Computed properties of HfTaNiSi2 (C2/m)

The starting structure is a calculated one from the Open Quantum Materials Database.

The geometry is from r2SCAN (our DFT code, 500 eV cutoff) under symmetry constraints. Single-point runs followed with the hybrid HSE06 (our DFT code). Values from PBEsol (our DFT code) and the machine-learned potential PET-OMat-S follow a separate relaxation.

Computing times, on virtual CPUs of a shared AMD EPYC server
Method | k-points | One run
r2SCAN (our DFT code) | 10×10×4 | 2.3 min on 2 CPUs
r2SCAN (VASP) | 10×10×4 | not given
PBEsol (our DFT code) | 10×10×4 | 1.8 min on 1 CPU
r2SCAN+rVV10 (our DFT code) | 10×10×4 | 94 s on 1 CPU
HSE06 (our DFT code) | 10×10×4 | 87 s on 12 CPUs
PET-OMat-S | n/a | under 1 s on 1 CPU
One run is the wall time to compute the 10-atom cell from scratch, at fixed geometry with those k-points, plus any analysis of its bands, orbitals and charges, which differs between methods.

The properties listed below are for a state with no moment on Ni. HSE06 tends to make a metal's bands too wide and its moments too large, so a GGA is often nearer to measurement. The density of states is a broadened average over interpolated bands, and can be 20% or more from the value at the Fermi level itself.

The crystal is monoclinic (C2/m). Its primitive cell in POSCAR format:
HfTaNiSi2
1.0
4.724 -1.907 -0.0014
4.724 1.907 -0.0014
-4.3597 0 8.1382
Si Ni Hf Ta
4 2 2 2
Direct
0.3497 0.3497 0.9334
0.6503 0.6503 0.0666
0.475 0.475 0.613
0.525 0.525 0.387
0.2862 0.2862 0.1549
0.7138 0.7138 0.8451
0.0074 0.0074 0.1795
0.9926 0.9926 0.8205
0.1894 0.1894 0.5994
0.8106 0.8106 0.4006

Property | Method and value
Formation energy (eV/atom) | r2SCAN gives −0.777, PBEsol gives −0.818, PET-OMat-S gives −0.753
Volume per atom (Å³) | r2SCAN gives 14.66, PBEsol gives 14.51, PET-OMat-S gives 14.87
Bulk modulus (GPa) | PBEsol gives 202, PET-OMat-S gives 185
Density of states at E_F (states/eV per atom) | r2SCAN gives 0.45, HSE06 gives 0.33, PBEsol gives 0.49
Shear modulus (GPa) | PBEsol gives 107, PET-OMat-S gives 106
Debye temperature from elasticity (K) | PBEsol gives 426, PET-OMat-S gives 425
Highest phonon at Γ (cm⁻¹) | PBEsol gives 481, PET-OMat-S gives 476

It has no band gap in r2SCAN. It has none in HSE06 either.

At 0 K, PBEsol finds no imaginary vibration at the zone centre.